Trigonal SrAu2Cu from first principles

The starting structure is a calculated one from the Alexandria database (agm003170572).

How was it computed?
Structure relaxed by r2SCAN in our DFT code. Also run on that structure: the hybrid HSE06 (our DFT code). Relaxed separately: PBEsol (our DFT code) and the machine-learned potential SevenNet-l3i5.

Computing times, on virtual CPUs of a shared AMD EPYC server
Method | k-points | One run
r2SCAN (our DFT code) | 11×11×11 | 85 s on 1 CPU
r2SCAN (VASP) | 11×11×11 | not given
PBEsol (our DFT code) | 11×11×11 | 53 s on 1 CPU
TASK (VASP) | 11×11×11 | not given
r2SCAN+SOC (our DFT code) | 11×11×11 | 95 s on 2 CPUs
HSE06 (our DFT code) | 10×10×10 | 68 s on 8 CPUs
SevenNet-l3i5 | n/a | under 1 s on 1 CPU
One run is the wall time to compute the 4-atom cell from scratch, at fixed geometry with those k-points, plus any analysis of its bands, orbitals and charges, which differs between methods.

The Fermi velocity is from interpolated bands, which at times puts it 10 to 20% too low. HSE06 tends to make a metal's bands too wide and its moments too large, so a GGA is often nearer to measurement. The density of states is a broadened average over interpolated bands, and can be 20% or more from the value at the Fermi level itself.

Where are the atoms?
The crystal is trigonal (R-3m). Its primitive cell in extended XYZ format, in Å:
4
Lattice="2.2282 3.8593 0 2.2282 -3.8593 0 -2.2282 -1.2864 -5.2706" pbc="T T T"
Cu 0 -2.573 -2.635
Sr 0 0 0
Au 2.228 -1.286 -2.02
Au 0 0 -3.25

What is known of its stability?
At 0 K, PBEsol finds no imaginary vibration at the zone centre.

What does the calculation predict?
Property | r2SCAN | HSE06 | PBEsol | SevenNet-l3i5
Formation energy (eV/atom) | −0.500 | n/a | −0.421 | −0.483
Volume per atom (Å³) | 22.66 | n/a | 22.07 | 23.28
Bulk modulus (GPa) | n/a | n/a | 65 | 61
Density of states at E_F (states/eV per atom) | 0.26 | 0.23 | 0.28 | n/a
Shear modulus (GPa) | n/a | n/a | 28 | 21
Debye temperature from elasticity (K) | n/a | n/a | 198 | 172
Highest phonon at Γ (cm⁻¹) | n/a | n/a | 189 | 157
Mean Fermi velocity (10⁵ m/s) | 8.3 | 9.5 | 7.8 | n/a

It has no band gap in r2SCAN. It has none in HSE06 either.